Tetragonal Ag3H2F from first principles

This crystal was modelled from K3H2F (I4/mmm) by replacing K by Ag.

How was it computed?
The geometry is from r2SCAN (our DFT code, 500 eV cutoff) under symmetry constraints. Single-point runs followed with G0W0@r2SCAN (VASP). Values from PBEsol (our DFT code) follow a separate relaxation.

Computing times, on virtual CPUs of a shared AMD EPYC server
Method | k-points | One run
r2SCAN (our DFT code) | 9×9×9 | 42 s on 1 CPU
PBEsol (our DFT code) | 9×9×9 | 24 s on 1 CPU
TPSS (VASP) | 9×9×9 | not given
MVS (VASP) | 9×9×9 | not given
HSE06 (our DFT code) | 9×9×9 | 43 s on 6 CPUs
G0W0@r2SCAN (VASP) | 4×4×4 | not given
evGW0@r2SCAN (VASP) | 4×4×4 | not given
RPA@r2SCAN (VASP) | n/a | not given
One run is the wall time to compute the 6-atom cell from scratch, at fixed geometry with those k-points, plus any analysis of its bands, orbitals and charges, which differs between methods. The RPA's time for a cell covers about twenty starts of its program, on the primitive cell and several k-meshes, which count as one run.

The cell's proportions changed by 30% as it relaxed. A machine-learned potential finds that this structure, once disturbed, distorts and gains at least 123 meV per atom. The G0W0@r2SCAN gap is rough, as its basis and k-mesh aren't fully converged.

Where are the atoms?
data_Ag3H2F
_symmetry_space_group_name_H-M 'I4/mmm'
_symmetry_Int_Tables_number 139
_cell_length_a 3.67
_cell_length_b 3.67
_cell_length_c 11.693
_cell_angle_alpha 90
_cell_angle_beta 90
_cell_angle_gamma 90
loop_
_atom_site_label
_atom_site_fract_x
_atom_site_fract_y
_atom_site_fract_z
H1 0 0 0.1548
F1 0 0 0.5
Ag1 0 0 0
Ag2 0 0 0.3041

What is known of its stability?
At 0 K, r2SCAN finds it unstable, with imaginary vibration at the zone centre (down to 279i cm⁻¹). The RPA's numerical error is about 5 meV per atom in a crystal with a clear gap and 15 in one without, or at times three times that, so it doesn't resolve smaller differences. In RPA@r2SCAN (VASP), at the r2SCAN geometry, this crystal's formation energy from the elements is −0.085 eV/atom.

What does the calculation predict?
Property | r2SCAN | G0W0@r2SCAN | PBEsol
Band gap (eV) | 1.04 | 1.37 | 0.36
Formation energy (eV/atom) | −0.187 | n/a | −0.100
Volume per atom (Å³) | 13.13 | n/a | 12.55
Harmonic-mean electron mass (m_e) | n/a | n/a | 0.132

In r2SCAN the gap is direct; the valence edge is mainly H s and Ag d; the conduction edge is mainly Ag s. The self-consistent evGW0@r2SCAN in the program VASP gives a band gap of 1.36 eV. The hybrid HSE06 in our DFT code disagrees on the harmonic-mean electron mass, giving 0.316 m_e. MVS in the program VASP disagrees on the harmonic-mean electron mass, giving 0.314 m_e. The cohesive energies that follow leave out zero-point motion and spin-orbit coupling. Auxiliary-field quantum Monte Carlo (AFQMC, in our DFT code with VASP) gives a cohesive energy of 2.41 ± 0.11 eV/atom at the r2SCAN geometry, while PBEsol gives 2.63, r2SCAN gives 2.54, Hartree-Fock gives 1.23 and the RPA on Hartree-Fock's orbitals gives 2.12.